Relaxed structures: YB12

Films of YB12 with (001) faces were cut to different thicknesses. Each has the bulk's composition, and bare surfaces. The in-plane lattice was held at the bulk's, and all atoms relaxed.

YB12 (Fm-3m), relaxed in PBE (Quantum ESPRESSO):
{"group": "Fm-3m", "cell": {"a": 7.49}, "sites": [["B", "48i", 0, 0.1689, 0.3311], ["Y", "4a", 0, 0, 0]]}

The (001) surface of YB12 (Fm-3m), 3.7 Å film, relaxed in PBE (Quantum ESPRESSO):
13
Lattice="5.2966 0 0 0 5.2966 0 0 0 15.5309" pbc="T T F"
B 0.825 0.825 6.538
B 4.472 0.825 6.538
B 0.825 4.472 6.538
B 4.472 4.472 6.538
B 1.816 0 7.765
B 3.48 0 7.765
B 0 1.816 7.765
Y 2.648 2.648 7.765
B 0 3.48 7.765
B 0.825 0.825 8.993
B 4.472 0.825 8.993
B 0.825 4.472 8.993
B 4.472 4.472 8.993

The (001) surface of YB12 (Fm-3m), 7.5 Å film, relaxed in PBE (Quantum ESPRESSO):
26
Lattice="5.2966 0 0 0 5.2966 0 0 0 19.2781" pbc="T T F"
B 0.829 0.829 6.632
B 4.467 0.829 6.632
B 0.829 4.467 6.632
B 4.467 4.467 6.632
B 1.821 0 7.777
B 3.475 0 7.777
B 0 1.821 7.777
Y 2.648 2.648 7.808
B 0 3.475 7.777
B 0.884 0.884 9.055
B 4.412 0.884 9.055
B 0.884 4.412 9.055
B 4.412 4.412 9.055
B 1.764 1.764 10.224
B 3.533 1.764 10.224
B 1.764 3.533 10.224
B 3.533 3.533 10.224
Y 0 0 11.471
B 2.648 0.827 11.501
B 0.827 2.648 11.501
B 4.47 2.648 11.501
B 2.648 4.47 11.501
B 1.819 1.819 12.646
B 3.478 1.819 12.646
B 1.819 3.478 12.646
B 3.478 3.478 12.646

The (001) surface of YB12 (Fm-3m), 11.2 Å film, relaxed in PBE (Quantum ESPRESSO):
39
Lattice="5.2966 0 0 0 5.2966 0 0 0 23.0254" pbc="T T F"
B 0.826 0.826 6.635
B 4.47 0.826 6.635
B 0.826 4.47 6.635
B 4.47 4.47 6.635
B 1.822 0 7.781
B 3.475 0 7.781
B 0 1.822 7.781
Y 2.648 2.648 7.822
B 0 3.475 7.781
B 0.887 0.887 9.05
B 4.409 0.887 9.05
B 0.887 4.409 9.05
B 4.409 4.409 9.05
B 1.759 1.759 10.236
B 3.537 1.759 10.236
B 1.759 3.537 10.236
B 3.537 3.537 10.236
Y 0 0 11.513
B 2.648 0.855 11.513
B 0.855 2.648 11.513
B 4.441 2.648 11.513
B 2.648 4.441 11.513
B 1.759 1.759 12.789
B 3.537 1.759 12.789
B 1.759 3.537 12.789
B 3.537 3.537 12.789
B 0.887 0.887 13.975
B 4.409 0.887 13.975
B 0.887 4.409 13.975
B 4.409 4.409 13.975
B 1.822 0 15.244
B 3.475 0 15.244
B 0 1.822 15.244
Y 2.648 2.648 15.204
B 0 3.475 15.244
B 0.826 0.826 16.39
B 4.47 0.826 16.39
B 0.826 4.47 16.39
B 4.47 4.47 16.39
